Relaxed structures: CuAlSnSe4

One point defect at a time was put into CuAlSnSe4: Sn-on-Cu antisite; Se vacancy (next to 2 Al, 1 Cu and 1 Sn); Cu interstitial. The perfect cell has 28 atoms. Its lattice was held, and the atoms relaxed.

CuAlSnSe4 (Imma), relaxed in r2SCAN+rVV10:
{"group": "Imma", "cell": {"a": 7.527, "b": 7.649, "c": 10.714}, "sites": [["Al", "4c", 0.25, 0.25, 0.25], ["Cu", "4e", 0, 0.25, 0.6341], ["Se", "8h", 0, 0.0197, 0.25], ["Se", "8i", 0.2478, 0.25, 0.4909], ["Sn", "4a", 0, 0, 0]]}

A neutral Sn-on-Cu antisite in CuAlSnSe4 (Imma), 28-atom cell, relaxed in r2SCAN:
28
Lattice="-7.5604 0 0 0 -7.6823 0 0 0 10.7608" pbc="T T T"
Se -5.568 -1.921 0.159
Se -1.992 -1.921 0.159
Sn -3.78 -5.762 1.486
Se 0 -3.734 2.711
Se -3.78 -3.462 2.739
Al -5.839 -1.921 2.744
Al -1.721 -1.921 2.744
Se -3.78 -0.379 2.739
Se 0 -0.108 2.711
Cu 0 -5.762 4.028
Se -5.747 -1.921 5.289
Se -1.814 -1.921 5.289
Se -5.663 -5.762 5.436
Se -1.897 -5.762 5.436
Sn -3.78 -3.795 5.485
Sn -3.78 -0.046 5.485
Cu 0 -1.921 6.828
Al -5.681 -5.762 7.944
Al -1.879 -5.762 7.944
Se 0 -7.511 8.002
Se 0 -4.013 8.002
Se -3.78 -7.507 8.124
Se -3.78 -4.016 8.124
Cu -3.78 -1.921 9.302
Se -5.702 -5.762 10.543
Se -1.858 -5.762 10.543
Sn 0 -3.723 10.708
Sn 0 -0.119 10.708

A neutral Sn-on-Cu antisite in CuAlSnSe4 (Imma), 28-atom cell, relaxed in PBEsol:
28
Lattice="-7.5193 0 0 0 -7.6271 0 0 0 10.7009" pbc="T T T"
Se -5.515 -1.907 0.162
Se -2.004 -1.907 0.162
Sn -3.76 -5.72 1.486
Se 0 -3.726 2.695
Se -3.76 -3.424 2.722
Al -5.82 -1.907 2.731
Al -1.699 -1.907 2.731
Se -3.76 -0.389 2.722
Se 0 -0.087 2.695
Cu 0 -5.72 4.004
Se -5.739 -1.907 5.261
Se -1.78 -1.907 5.261
Se -5.642 -5.72 5.397
Se -1.877 -5.72 5.397
Sn -3.76 -3.761 5.46
Sn -3.76 -0.052 5.46
Cu 0 -1.907 6.803
Se 0 -7.462 7.948
Al -5.649 -5.72 7.894
Al -1.87 -5.72 7.894
Se 0 -3.979 7.948
Se -3.76 -7.454 8.101
Se -3.76 -3.986 8.101
Cu -3.76 -1.907 9.244
Se -5.673 -5.72 10.472
Se -1.846 -5.72 10.472
Sn 0 -3.689 10.645
Sn 0 -0.125 10.645

A neutral Sn-on-Cu antisite in CuAlSnSe4 (Imma), 28-atom cell, relaxed in r2SCAN+rVV10:
28
Lattice="-7.5267 0 0 0 -7.6489 0 0 0 10.714" pbc="T T T"
Se -5.538 -1.912 0.154
Se -1.989 -1.912 0.154
Sn -3.763 -5.737 1.492
Se 0 -3.724 2.697
Se -3.763 -3.446 2.727
Al -5.816 -1.912 2.732
Al -1.711 -1.912 2.732
Se -3.763 -0.379 2.727
Se 0 -0.101 2.697
Cu 0 -5.737 4.003
Se -5.727 -1.912 5.27
Se -1.799 -1.912 5.27
Se -5.64 -5.737 5.405
Se -1.886 -5.737 5.405
Sn -3.763 -3.777 5.463
Sn -3.763 -0.048 5.463
Cu 0 -1.912 6.809
Al -5.655 -5.737 7.908
Al -1.872 -5.737 7.908
Se 0 -7.479 7.964
Se 0 -3.994 7.964
Se -3.763 -7.475 8.095
Se -3.763 -3.998 8.095
Cu -3.763 -1.912 9.251
Se -5.674 -5.737 10.503
Se -1.853 -5.737 10.503
Sn 0 -3.706 10.66
Sn 0 -0.118 10.66

A neutral Se vacancy (next to 2 Al, 1 Cu and 1 Sn) in CuAlSnSe4 (Imma), 28-atom cell, relaxed in r2SCAN:
27
Lattice="-7.5604 0 0 0 -7.6823 0 0 0 10.7608" pbc="T T T"
Se -5.602 -1.873 0.116
Se -1.958 -1.873 0.116
Cu -3.78 -5.509 1.241
Se -3.78 -3.533 2.599
Al -5.433 -1.614 2.594
Al -2.127 -1.614 2.594
Se -3.78 -7.501 2.695
Se 0 -0.307 2.674
Cu 0 -7.495 5.123
Se -5.716 -1.875 5.145
Se -1.844 -1.875 5.145
Sn -3.78 -3.825 5.371
Sn -3.78 -7.607 5.453
Se -5.767 -5.789 5.481
Se -1.793 -5.789 5.481
Cu 0 -1.839 6.74
Se 0 -7.483 8.03
Al -5.656 -5.715 8.019
Al -1.905 -5.715 8.019
Se 0 -3.915 8.027
Se -3.78 -7.533 8.095
Se -3.78 -3.983 8.095
Cu -3.78 -1.903 9.332
Se -5.635 -5.775 10.581
Se -1.925 -5.775 10.581
Sn 0 -7.679 10.695
Sn 0 -3.829 10.669

A neutral Se vacancy (next to 2 Al, 1 Cu and 1 Sn) in CuAlSnSe4 (Imma), 28-atom cell, relaxed in PBEsol:
27
Lattice="-7.5193 0 0 0 -7.6271 0 0 0 10.7009" pbc="T T T"
Se -5.558 -1.872 0.118
Se -1.961 -1.872 0.118
Cu -3.76 -5.456 1.234
Se -3.76 -3.512 2.586
Al -5.409 -1.598 2.59
Al -2.11 -1.598 2.59
Se -3.76 -7.421 2.671
Se 0 -0.277 2.683
Cu 0 -7.473 5.123
Se -5.701 -1.872 5.119
Se -1.818 -1.872 5.119
Sn -3.76 -3.808 5.341
Sn -3.76 -7.556 5.426
Se -5.761 -5.748 5.443
Se -1.758 -5.748 5.443
Cu 0 -1.835 6.712
Se 0 -3.885 7.946
Se 0 -7.431 7.972
Al -5.625 -5.676 7.964
Al -1.894 -5.676 7.964
Se -3.76 -7.479 8.08
Se -3.76 -3.947 8.055
Cu -3.76 -1.895 9.275
Se -5.593 -5.721 10.516
Se -1.926 -5.721 10.516
Sn 0 -7.624 10.642
Sn 0 -3.793 10.578

A neutral Se vacancy (next to 2 Al, 1 Cu and 1 Sn) in CuAlSnSe4 (Imma), 28-atom cell, relaxed in r2SCAN+rVV10:
27
Lattice="-7.5267 0 0 0 -7.6489 0 0 0 10.714" pbc="T T T"
Se -5.575 -1.872 0.11
Se -1.952 -1.872 0.11
Cu -3.763 -5.487 1.245
Se -3.763 -3.521 2.584
Al -5.421 -1.607 2.582
Al -2.106 -1.607 2.582
Se -3.763 -7.467 2.68
Se 0 -0.275 2.662
Cu 0 -7.482 5.121
Se -5.698 -1.872 5.125
Se -1.829 -1.872 5.125
Sn -3.763 -3.81 5.34
Sn -3.763 -7.569 5.42
Se -5.751 -5.75 5.439
Se -1.775 -5.75 5.439
Cu 0 -1.849 6.731
Se 0 -7.451 7.983
Al -5.635 -5.68 7.977
Al -1.891 -5.68 7.977
Se 0 -3.892 8.022
Se -3.763 -7.496 8.055
Se -3.763 -3.956 8.054
Cu -3.763 -1.888 9.278
Se -5.602 -5.76 10.533
Se -1.924 -5.76 10.533
Sn 0 -0.004 10.641
Sn 0 -3.828 10.673

A neutral Cu interstitial in CuAlSnSe4 (Imma), 28-atom cell, relaxed in r2SCAN:
29
Lattice="-7.5604 0 0 0 -7.6823 0 0 0 10.7608" pbc="T T T"
Sn -7.553 -3.841 0
Sn -7.552 0 0
Se -5.641 -1.921 0.104
Se -1.903 -1.92 0.103
Cu -3.772 -5.757 1.416
Se -3.772 -3.672 2.647
Se -7.553 -3.666 2.678
Al -5.631 -1.926 2.658
Al -1.914 -1.926 2.657
Se -7.552 -0.171 2.7
Se -3.773 -0.137 2.687
Cu -7.553 -5.711 3.87
Se -5.715 -1.885 5.256
Se -1.829 -1.882 5.256
Sn -3.769 -3.841 5.38
Cu -7.548 0 5.38
Sn -3.773 0 5.38
Se -5.715 -5.798 5.504
Se -1.829 -5.8 5.505
Cu -7.553 -1.971 6.891
Se -7.552 -7.511 8.061
Se -3.773 -7.545 8.074
Al -5.631 -5.756 8.103
Al -1.914 -5.757 8.104
Se -7.553 -4.016 8.083
Se -3.772 -4.01 8.114
Cu -3.772 -1.926 9.345
Se -5.641 -5.761 10.657
Se -1.903 -5.762 10.658

A neutral Cu interstitial in CuAlSnSe4 (Imma), 28-atom cell, relaxed in PBEsol:
29
Lattice="-7.5193 0 0 0 -7.6271 0 0 0 10.7009" pbc="T T T"
Sn -7.511 -3.814 0
Sn -7.511 0 0
Se -5.593 -1.908 0.103
Se -1.91 -1.907 0.103
Cu -3.752 -5.716 1.411
Se -3.751 -3.653 2.623
Al -5.601 -1.91 2.646
Al -1.902 -1.909 2.645
Se -7.511 -3.641 2.675
Se -7.511 -0.165 2.7
Se -3.752 -0.129 2.66
Cu -7.512 -5.667 3.848
Se -5.699 -1.873 5.228
Se -1.804 -1.871 5.227
Sn -3.75 -3.814 5.35
Cu -7.507 0 5.35
Sn -3.752 0 5.35
Se -5.699 -5.755 5.473
Se -1.804 -5.756 5.474
Cu -7.512 -1.96 6.853
Se -7.511 -7.462 8
Se -3.752 -7.498 8.041
Se -7.511 -3.986 8.026
Al -5.601 -5.717 8.055
Al -1.902 -5.718 8.056
Se -3.751 -3.974 8.078
Cu -3.752 -1.911 9.29
Se -5.593 -5.719 10.598
Se -1.91 -5.72 10.598

A neutral Cu interstitial in CuAlSnSe4 (Imma), 28-atom cell, relaxed in r2SCAN+rVV10:
29
Lattice="-7.5267 0 0 0 -7.6489 0 0 0 10.714" pbc="T T T"
Sn -7.519 -3.824 0
Sn -7.518 0 0
Se -5.611 -1.913 0.099
Se -1.9 -1.912 0.098
Cu -3.756 -5.733 1.418
Se -3.755 -3.661 2.634
Al -5.607 -1.918 2.647
Al -1.905 -1.917 2.646
Se -7.519 -3.649 2.669
Se -7.519 -0.166 2.689
Se -3.756 -0.135 2.673
Cu -7.519 -5.685 3.846
Se -5.692 -1.881 5.239
Se -1.818 -1.879 5.239
Sn -3.753 -3.824 5.357
Cu -7.514 0 5.357
Sn -3.756 0 5.357
Se -5.692 -5.768 5.475
Se -1.818 -5.77 5.475
Cu -7.519 -1.964 6.868
Se -7.519 -7.483 8.025
Se -3.756 -7.514 8.041
Se -7.519 -4 8.045
Al -5.607 -5.731 8.067
Al -1.905 -5.732 8.068
Se -3.755 -3.988 8.08
Cu -3.756 -1.916 9.296
Se -5.611 -5.736 10.615
Se -1.9 -5.737 10.616
